La4CoCl5 (C2/m)

The starting structure is a calculated one from the Alexandria database (agm006029964).

Method
We optimised the atoms and lattice with plane-wave r2SCAN in our DFT code, keeping the symmetry. We then ran OFR2 (VASP) on the result. For comparison we relaxed it with the hybrid HSE06 (our DFT code) and PBEsol (our DFT code).

Computing times, on virtual CPUs of a shared AMD EPYC server
Method | k-points | One run
r2SCAN (our DFT code) | 7×4×7 | 87 s on 2 CPUs
r2SCAN (VASP) | 7×4×7 | not given
PBEsol (our DFT code) | 7×4×7 | 88 s on 1 CPU
OFR2 (VASP) | 7×4×7 | not given
HSE06 (our DFT code) | 7×4×7 | 2 min on 8 CPUs
One run is the wall time to compute the 10-atom cell from scratch, at fixed geometry with those k-points, plus any analysis of its bands, orbitals and charges, which differs between methods.

The properties listed below are for a state with no moment on Co. OFR2 is an orbital-free form of r2SCAN, made for metals, which takes the density's Laplacian in place of the kinetic energy density. OFR2 typically makes a semiconductor's gap 1.0 eV too narrow. The density of states is a broadened average over interpolated bands, and can be 20% or more from the value at the Fermi level itself.

Structure
{"space_group": "C2/m (No. 12)", "abc_angstrom": [17.475, 4.465, 8.544], "angles": [90, 112.62, 90], "sites": [["Cl", "2c", 0, 0, 0.5], ["Cl", "4i", 0.3065, 0, 0.6846], ["Cl", "4i", 0.3414, 0, 0.1547], ["Co", "2a", 0, 0, 0], ["La", "4i", 0.1458, 0, 0.0694], ["La", "4i", 0.5219, 0, 0.2547]]}

Properties
Property | Method and value
Band gap (eV) | r2SCAN gives 0.28, HSE06 gives 0.57, PBEsol gives 0.00, OFR2 gives 0.18
Formation energy (eV/atom) | r2SCAN gives −1.933, HSE06 gives −1.800, PBEsol gives −1.701
Volume per atom (Å³) | r2SCAN gives 30.77, HSE06 gives 32.54, PBEsol gives 29.22
Bulk modulus (GPa) | PBEsol gives 12
Density of states at E_F (states/eV per atom) | PBEsol gives 0.50
Shear modulus (GPa) | PBEsol gives 9
Debye temperature from elasticity (K) | PBEsol gives 154
Highest phonon at Γ (cm⁻¹) | PBEsol gives 214

r2SCAN+rVV10 in our DFT code has no result, as it relaxes the parent to another structure. The machine-learned potential MACE-MPA-0 has no result, as it relaxes the parent to another structure.

Stability
At 0 K, PBEsol finds no imaginary vibration at the zone centre.